Relaxed structures: PdAuSn8

In PdAuSn8, one Sn atom in 24 (site 2 of 2) was replaced by Sb or Bi. All runs used one cell of 30 atoms, in which the atoms and the lattice relaxed.

PdAuSn8 (C2), relaxed in PBEsol:
{"group": "C2", "cell": {"a": 6.52, "b": 11.49, "c": 6.463, "beta": 90.01}, "sites": [["Au", "2a", 0, 0.9917, 0], ["Pd", "2b", 0, 0.4923, 0.5], ["Sn", "4c", 0.1582, 0.3628, 0.1723], ["Sn", "4c", 0.1588, 0.6207, 0.8284], ["Sn", "4c", 0.17, 0.1184, 0.6608], ["Sn", "4c", 0.1706, 0.866, 0.3395]]}

Sb substituting for Sn (site 2 of 2) in PdAuSn8 (C2), 1 in 24, relaxed in PBEsol:
30
Lattice="-6.5251 -0.0306 6.4626 3.2614 -5.7738 6.489 3.2624 5.7145 6.4349" pbc="T T T"
Sn -1.106 -1.568 4.258
Sb 1.108 1.361 4.267
Sn 2.223 -1.627 5.334
Sn -2.242 1.36 5.363
Au 3.265 5.6 6.445
Au -0.013 -0.13 6.462
Sn 1.022 4.131 7.537
Sn -2.252 -1.594 7.573
Sn -4.305 1.368 7.567
Sn 2.232 1.358 7.589
Sn -5.407 -1.607 8.648
Sn 2.152 -4.423 8.675
Sn 1.117 -1.572 8.653
Sn -1.106 1.317 8.667
Pd -3.285 -0.109 9.7
Pd 3.27 -0.136 9.703
Pd 0.013 5.61 9.664
Sn -1.125 -1.579 10.716
Sn 1.111 1.313 10.745
Sn -2.145 -4.432 10.778
Sn 2.229 -1.642 11.805
Sn -2.219 1.327 11.839
Sn 4.286 1.317 11.837
Sn -1.026 4.104 11.773
Au 0.008 -0.157 12.925
Sn -2.236 -1.626 14.019
Sn 2.211 1.336 14.052
Sn 1.128 -1.622 15.1
Sn -1.096 1.282 15.132
Sn -1.092 -1.604 17.162

Bi substituting for Sn (site 2 of 2) in PdAuSn8 (C2), 1 in 24, relaxed in PBEsol:
30
Lattice="-6.5447 -0.0598 6.4829 3.2526 -5.7957 6.5172 3.2739 5.7108 6.4301" pbc="T T T"
Sn -1.114 -1.581 4.263
Bi 1.089 1.424 4.303
Sn 2.221 -1.628 5.337
Sn -2.244 1.327 5.387
Au -0.042 -0.219 6.521
Sn 1.04 4.117 7.53
Sn -2.283 -1.65 7.591
Sn -4.317 1.329 7.598
Sn 2.22 1.326 7.603
Sn 2.09 -4.454 8.671
Sn -5.426 -1.631 8.676
Sn 1.12 -1.601 8.698
Sn -1.115 1.273 8.695
Pd -3.265 -0.173 9.716
Pd 3.268 -0.14 9.718
Pd 0.008 5.585 9.67
Sn -1.122 -1.624 10.745
Sn -2.161 -4.469 10.825
Sn 1.103 1.294 10.779
Sn 2.229 -1.666 11.826
Sn -1.032 4.069 11.773
Sn -2.229 1.285 11.866
Sn 4.273 1.311 11.867
Au -3.261 5.542 12.921
Au -0.011 -0.201 12.953
Sn -2.257 -1.672 14.047
Sn 2.187 1.289 14.087
Sn 1.136 -1.675 15.112
Sn -1.115 1.244 15.161
Sn -1.064 -1.561 17.172

Bi substituting for Sn (site 2 of 2) in PdAuSn8 (C2), 1 in 24, relaxed in r2SCAN:
30
Lattice="-6.5621 -0.0663 6.5052 3.2665 -5.9008 6.5498 3.2909 5.8088 6.4558" pbc="T T T"
Sn -1.129 -1.616 4.281
Bi 1.117 1.473 4.301
Sn 2.201 -1.662 5.365
Sn -2.23 1.343 5.412
Au -0.042 -0.228 6.559
Sn -2.276 -1.687 7.62
Sn 2.213 1.344 7.631
Sn -4.351 1.352 7.624
Sn 1.071 4.178 7.56
Sn 2.075 -4.535 8.708
Sn -5.414 -1.676 8.715
Sn 1.149 -1.638 8.748
Sn -1.134 1.296 8.736
Pd 0.022 5.673 9.709
Pd -3.266 -0.186 9.755
Pd 3.288 -0.149 9.76
Sn -1.139 -1.661 10.792
Sn 1.138 1.319 10.815
Sn -2.135 -4.549 10.862
Sn -1.045 4.13 11.827
Sn 2.23 -1.715 11.885
Sn -2.208 1.302 11.912
Sn 4.31 1.333 11.921
Au 0.001 -0.211 13.005
Au -3.264 5.634 12.97
Sn -2.241 -1.711 14.091
Sn 2.178 1.308 14.146
Sn 1.178 -1.717 15.179
Sn -1.124 1.257 15.229
Sn -1.065 -1.59 17.231
